Crystal record: Sr3NdV4O12 (Cm)

The starting structure is that of Sr3PrMn4O12 (Amm2), with Pr replaced by Nd, and Mn replaced by V.

Method
VASP relaxed the atoms and the lattice in PBE+U, with PBE PAW potentials (O, V_pv, Sr_sv, Nd_3), a 520 eV cutoff, Gaussian smearing of 0.05 eV, U = 3.25 eV on V d and 3×4×4 k-points along the computed cell's own vectors. r2SCAN was run once at that geometry, with no U, from the same starting spins. The spins are collinear and spin–orbit coupling is left out, so no moment has an orbital part. An atom's moment is the part within a sphere round it, so the atoms' moments needn't add up to the cell's. In a test, such moments on V to Ni lay typically 0.2 to 0.4 μB from measured ordered moments. In a test, a search of spin orders like the one below ended with antiparallel spins for three in four known antiferromagnets, and with parallel ones for seven in eight ferromagnets.

Computing times, on virtual CPUs of a shared server
Method | k-points | Work | Runs | Total CPU time
PBE+U (VASP) | 3×4×4 | 1 cell of 20 atoms, relaxed | 25 | 19 h
r2SCAN (VASP) | 3×4×4 | 1 cell of 20 atoms, fixed geometry | 1 | 58 min
A total includes any relaxation, mostly from another method's geometry, and further runs for band edges, spin states, other properties or references, whose cells and meshes can differ.

The 4f electrons of Nd are frozen in the core, as in Nd³⁺, so no computed moment includes theirs. By Hund's rules the free ion has 3.27 μB, from spin and orbit together, and a crystal's field can lower that. In a metal, r2SCAN tends to overstate moments. The PBE+U formation energy is against the pure elements, each relaxed by the same method but with no U on V. It includes the fitted corrections of Wang et al. (2021) that the Materials Project uses: −0.687 eV for each O and −1.700 eV for each V. In a test on known compounds, such values lay typically 0.05 eV per atom from measured enthalpies, and over 0.18 in one case of ten. It doesn't show whether the crystal is stable against other compounds.

Results
Net spin moment of the 20-atom cell, without the 4f electrons of Nd: PBE+U gives 1.00 μB, r2SCAN gives 0.97 μB
Formation energy: PBE+U gives −2.988 eV/atom
Volume: PBE+U gives 12.02 Å³ per atom

In PBE+U the state given has antiparallel spins that don't cancel, and no gap or one of under 0.1 eV. Its spins started with sizes of 3 μB on V. The crystal was first relaxed from a start with parallel spins, and two other patterns of signs were then tried at that geometry. The lower lay 21 meV per atom of V below the first state, so it was relaxed in its turn and is the one given. The first had parallel spins, with a net moment of 5.00 μB for this cell. An order that wasn't tried may lie lower. The relaxation kept the symmetry of the atoms and their starting spins. Any distortions of under 0.02 Å were then averaged out. The crystal started in the space group Amm2 and ended in Cm. That change may belong to this one state at 0 K, and need not be seen in a sample.

Structure
The crystal is monoclinic, Cm (No. 8), with a = 7.933 Å, b = 7.778 Å, c = 7.795 Å, β = 90.2°. These and the sites are of the conventional cell, and the computed one has 20 atoms.

Element | Site | Position | Spin moment in PBE+U, without the 4f electrons of Nd (μB) | Spin moment in r2SCAN, without the 4f electrons of Nd (μB)
O | 4b | 0.5000, 0.2393, 0.7450 | −0.02 | −0.05
O | 4b | 0.4991, 0.2809, 0.2600 | 0.00 | 0.01
O | 4b | 0.2477, 0.2824, 0.0086 | 0.01 | 0.01
O | 4b | 0.2426, 0.2103, 0.4934 | 0.02 | 0.02
O | 2a | 0.7352, 0, 0.2876 | −0.01 | 0.00
O | 2a | 0.2349, 0, 0.7783 | −0.07 | −0.06
O | 2a | 0.7718, 0, 0.7079 | −0.05 | −0.04
O | 2a | 0.2748, 0, 0.2226 | −0.01 | 0.01
V | 4b | 0.2513, 0.2497, 0.2492 | −0.94 | −0.89
V | 4b | 0.2496, 0.2486, 0.7495 | 1.46 | 1.38
Sr | 2a | 0.4999, 0, 0.9964 | 0.00 | 0.00
Sr | 2a | 0.4991, 0, 0.4998 | 0.00 | 0.00
Sr | 2a | 0.9992, 0, 0.0020 | 0.00 | 0.00
Nd | 2a | 0.0046, 0, 0.4942 | 0.00 | 0.00